Relaxed structures: SrFe2PAs

In SrFe2PAs, one As atom in 5 was replaced by Ga, Sn or Pb. All runs used one cell of 25 atoms, in which the atoms and the lattice relaxed.

SrFe2PAs (I4mm), relaxed in r2SCAN (our DFT code):
{"group": "I4mm", "cell": {"a": 3.843, "c": 11.602}, "sites": [["As", "2a", 0, 0, 0.6515], ["Fe", "4b", 0, 0.5, 0.2601], ["P", "2a", 0, 0, 0.3469], ["Sr", "2a", 0, 0, 0.0005]]}

SrFe2PAs (I4mm), relaxed in PBEsol (our DFT code):
{"group": "I4mm", "cell": {"a": 3.838, "c": 11.229}, "sites": [["As", "2a", 0, 0, 0.6486], ["Fe", "4b", 0, 0.5, 0.26], ["P", "2a", 0, 0, 0.3497], ["Sr", "2a", 0, 0, 0.0006]]}

SrFe2PAs (I4mm), relaxed in r2SCAN+SOC (our DFT code):
{"group": "I4mm", "cell": {"a": 3.843, "c": 11.603}, "sites": [["As", "2a", 0, 0, 0.6515], ["Fe", "4b", 0, 0.5, 0.26], ["P", "2a", 0, 0, 0.3469], ["Sr", "2a", 0, 0, 0.0005]]}

SrFe2PAs (I4mm), relaxed in SCAN+rVV10 (VASP):
{"group": "I4mm", "cell": {"a": 3.836, "c": 11.398}, "sites": [["As", "2a", 0, 0, 0.6517], ["Fe", "4b", 0, 0.5, 0.2595], ["P", "2a", 0, 0, 0.3476], ["Sr", "2a", 0, 0, 0.0007]]}

SrFe2PAs (I4mm), relaxed in HSE06 (our DFT code):
{"group": "I4mm", "cell": {"a": 3.876, "c": 11.115}, "sites": [["As", "2a", 0, 0, 0.6535], ["Fe", "4b", 0, 0.5, 0.2604], ["P", "2a", 0, 0, 0.3428], ["Sr", "2a", 0, 0, 0.0019]]}

Ga substituting for As in SrFe2PAs (I4mm), 1 in 5, relaxed in r2SCAN (our DFT code):
{"group": "I4", "cell": {"a": 8.677, "c": 11.314}, "sites": [["As", "8c", 0.0985, 0.7032, 0.9513], ["Fe", "4b", 0, 0.5, 0.0585], ["Fe", "8c", 0.0986, 0.1981, 0.0636], ["Fe", "8c", 0.1017, 0.2041, 0.5588], ["Ga", "2a", 0, 0, 0.4482], ["P", "2a", 0, 0, 0.1579], ["P", "8c", 0.0996, 0.7014, 0.6434], ["Sr", "2a", 0, 0, 0.7976], ["Sr", "8c", 0.1014, 0.6963, 0.3013]]}

Ga substituting for As in SrFe2PAs (I4mm), 1 in 5, relaxed in PBEsol (our DFT code):
{"group": "I4", "cell": {"a": 8.677, "c": 10.856}, "sites": [["As", "8c", 0.0993, 0.7028, 0.9481], ["Fe", "4b", 0, 0.5, 0.0589], ["Fe", "8c", 0.0985, 0.198, 0.0635], ["Fe", "8c", 0.1012, 0.2032, 0.559], ["Ga", "2a", 0, 0, 0.4403], ["P", "2a", 0, 0, 0.1628], ["P", "8c", 0.0999, 0.7014, 0.6466], ["Sr", "2a", 0, 0, 0.7985], ["Sr", "8c", 0.1015, 0.6957, 0.3015]]}

Ga substituting for As in SrFe2PAs (I4mm), 1 in 5, relaxed in r2SCAN+SOC (our DFT code):
{"group": "I4", "cell": {"a": 8.68, "c": 11.303}, "sites": [["As", "8c", 0.0985, 0.7032, 0.9513], ["Fe", "4b", 0, 0.5, 0.0585], ["Fe", "8c", 0.0986, 0.1981, 0.0636], ["Fe", "8c", 0.1018, 0.2041, 0.5588], ["Ga", "2a", 0, 0, 0.4482], ["P", "2a", 0, 0, 0.1578], ["P", "8c", 0.0996, 0.7014, 0.6434], ["Sr", "2a", 0, 0, 0.7976], ["Sr", "8c", 0.1014, 0.6963, 0.3014]]}

Ga substituting for As in SrFe2PAs (I4mm), 1 in 5, relaxed in SCAN+rVV10 (VASP):
{"group": "I4", "cell": {"a": 8.662, "c": 11.102}, "sites": [["As", "8c", 0.0989, 0.703, 0.9514], ["Fe", "4b", 0, 0.5, 0.058], ["Fe", "8c", 0.0986, 0.1982, 0.063], ["Fe", "8c", 0.1017, 0.2038, 0.5586], ["Ga", "2a", 0, 0, 0.447], ["P", "2a", 0, 0, 0.1586], ["P", "8c", 0.0996, 0.7013, 0.6443], ["Sr", "2a", 0, 0, 0.7979], ["Sr", "8c", 0.1011, 0.6966, 0.3015]]}

Ga substituting for As in SrFe2PAs (I4mm), 1 in 5, relaxed in HSE06 (our DFT code):
{"group": "I4", "cell": {"a": 8.773, "c": 10.789}, "sites": [["As", "8c", 0.0995, 0.7022, 0.9535], ["Fe", "4b", 0, 0.5, 0.0592], ["Fe", "8c", 0.0989, 0.1989, 0.0624], ["Fe", "8c", 0.1024, 0.2049, 0.5609], ["Ga", "2a", 0, 0, 0.452], ["P", "2a", 0, 0, 0.1521], ["P", "8c", 0.0997, 0.7013, 0.6392], ["Sr", "2a", 0, 0, 0.7989], ["Sr", "8c", 0.1008, 0.6965, 0.3023]]}

Sn substituting for As in SrFe2PAs (I4mm), 1 in 5, relaxed in r2SCAN (our DFT code):
{"group": "I4", "cell": {"a": 8.683, "c": 11.534}, "sites": [["As", "8c", 0.0989, 0.7024, 0.9533], ["Fe", "4b", 0, 0.5, 0.0593], ["Fe", "8c", 0.0989, 0.1984, 0.0633], ["Fe", "8c", 0.1027, 0.2058, 0.5626], ["P", "2a", 0, 0, 0.1515], ["P", "8c", 0.1001, 0.7002, 0.645], ["Sn", "2a", 0, 0, 0.4353], ["Sr", "2a", 0, 0, 0.7994], ["Sr", "8c", 0.104, 0.6905, 0.2983]]}

Sn substituting for As in SrFe2PAs (I4mm), 1 in 5, relaxed in PBEsol (our DFT code):
{"group": "I4", "cell": {"a": 8.691, "c": 11.054}, "sites": [["As", "8c", 0.0991, 0.7029, 0.9502], ["Fe", "4b", 0, 0.5, 0.0591], ["Fe", "8c", 0.0987, 0.1982, 0.0643], ["Fe", "8c", 0.1022, 0.2053, 0.5618], ["P", "2a", 0, 0, 0.1576], ["P", "8c", 0.1002, 0.7005, 0.6473], ["Sn", "2a", 0, 0, 0.4288], ["Sr", "2a", 0, 0, 0.7997], ["Sr", "8c", 0.1042, 0.6892, 0.2991]]}

Sn substituting for As in SrFe2PAs (I4mm), 1 in 5, relaxed in r2SCAN+SOC (our DFT code):
{"group": "I4", "cell": {"a": 8.683, "c": 11.538}, "sites": [["As", "8c", 0.0989, 0.7023, 0.9533], ["Fe", "4b", 0, 0.5, 0.0593], ["Fe", "8c", 0.0989, 0.1984, 0.0633], ["Fe", "8c", 0.1027, 0.2058, 0.5626], ["P", "2a", 0, 0, 0.1514], ["P", "8c", 0.1001, 0.7002, 0.645], ["Sn", "2a", 0, 0, 0.4353], ["Sr", "2a", 0, 0, 0.7995], ["Sr", "8c", 0.1039, 0.6906, 0.2983]]}

Sn substituting for As in SrFe2PAs (I4mm), 1 in 5, relaxed in SCAN+rVV10 (VASP):
{"group": "I4", "cell": {"a": 8.673, "c": 11.303}, "sites": [["As", "8c", 0.099, 0.7027, 0.9534], ["Fe", "4b", 0, 0.5, 0.0585], ["Fe", "8c", 0.0988, 0.1983, 0.0632], ["Fe", "8c", 0.1026, 0.2058, 0.5618], ["P", "2a", 0, 0, 0.1534], ["P", "8c", 0.1002, 0.7002, 0.6455], ["Sn", "2a", 0, 0, 0.434], ["Sr", "2a", 0, 0, 0.7994], ["Sr", "8c", 0.1038, 0.6904, 0.2988]]}

Sn substituting for As in SrFe2PAs (I4mm), 1 in 5, relaxed in HSE06 (our DFT code):
{"group": "I4", "cell": {"a": 8.787, "c": 10.927}, "sites": [["As", "8c", 0.0989, 0.7033, 0.956], ["Fe", "4b", 0, 0.5, 0.0594], ["Fe", "8c", 0.0988, 0.1984, 0.0651], ["Fe", "8c", 0.1023, 0.2054, 0.5617], ["P", "2a", 0, 0, 0.1535], ["P", "8c", 0.0999, 0.7009, 0.6396], ["Sn", "2a", 0, 0, 0.4324], ["Sr", "2a", 0, 0, 0.8004], ["Sr", "8c", 0.1041, 0.6892, 0.3]]}

Pb substituting for As in SrFe2PAs (I4mm), 1 in 5, relaxed in r2SCAN (our DFT code):
{"group": "I4", "cell": {"a": 8.667, "c": 11.684}, "sites": [["As", "8c", 0.0999, 0.701, 0.9537], ["Fe", "4b", 0, 0.5, 0.0599], ["Fe", "8c", 0.099, 0.1991, 0.0617], ["Fe", "8c", 0.1031, 0.2064, 0.5656], ["P", "2a", 0, 0, 0.1468], ["P", "8c", 0.1006, 0.6994, 0.6461], ["Pb", "2a", 0, 0, 0.4309], ["Sr", "2a", 0, 0, 0.8006], ["Sr", "8c", 0.1043, 0.6894, 0.297]]}

Pb substituting for As in SrFe2PAs (I4mm), 1 in 5, relaxed in PBEsol (our DFT code):
{"group": "I4", "cell": {"a": 8.674, "c": 11.229}, "sites": [["As", "8c", 0.1, 0.7015, 0.9509], ["Fe", "4b", 0, 0.5, 0.0596], ["Fe", "8c", 0.0988, 0.199, 0.0625], ["Fe", "8c", 0.1028, 0.206, 0.5649], ["P", "2a", 0, 0, 0.1512], ["P", "8c", 0.1005, 0.6996, 0.6482], ["Pb", "2a", 0, 0, 0.4258], ["Sr", "2a", 0, 0, 0.8007], ["Sr", "8c", 0.1044, 0.6883, 0.2978]]}

Pb substituting for As in SrFe2PAs (I4mm), 1 in 5, relaxed in r2SCAN+SOC (our DFT code):
{"group": "I4", "cell": {"a": 8.665, "c": 11.682}, "sites": [["As", "8c", 0.0999, 0.7009, 0.9537], ["Fe", "4b", 0, 0.5, 0.06], ["Fe", "8c", 0.0991, 0.1991, 0.0617], ["Fe", "8c", 0.103, 0.2062, 0.5655], ["P", "2a", 0, 0, 0.1465], ["P", "8c", 0.1006, 0.6994, 0.6461], ["Pb", "2a", 0, 0, 0.431], ["Sr", "2a", 0, 0, 0.8007], ["Sr", "8c", 0.1042, 0.6898, 0.2971]]}

Pb substituting for As in SrFe2PAs (I4mm), 1 in 5, relaxed in SCAN+rVV10 (VASP):
{"group": "I4", "cell": {"a": 8.656, "c": 11.45}, "sites": [["As", "8c", 0.0994, 0.7017, 0.954], ["Fe", "4b", 0, 0.5, 0.059], ["Fe", "8c", 0.0991, 0.1989, 0.0622], ["Fe", "8c", 0.1029, 0.2063, 0.564], ["P", "2a", 0, 0, 0.1489], ["P", "8c", 0.1004, 0.6998, 0.6464], ["Pb", "2a", 0, 0, 0.429], ["Sr", "2a", 0, 0, 0.8005], ["Sr", "8c", 0.1041, 0.6895, 0.2979]]}

Pb substituting for As in SrFe2PAs (I4mm), 1 in 5, relaxed in HSE06 (our DFT code):
{"group": "I4", "cell": {"a": 8.792, "c": 11.004}, "sites": [["As", "8c", 0.0994, 0.7023, 0.9562], ["Fe", "4b", 0, 0.5, 0.06], ["Fe", "8c", 0.0988, 0.1987, 0.064], ["Fe", "8c", 0.103, 0.2066, 0.5645], ["P", "2a", 0, 0, 0.1478], ["P", "8c", 0.1001, 0.7004, 0.64], ["Pb", "2a", 0, 0, 0.4283], ["Sr", "2a", 0, 0, 0.8018], ["Sr", "8c", 0.1045, 0.6879, 0.2994]]}
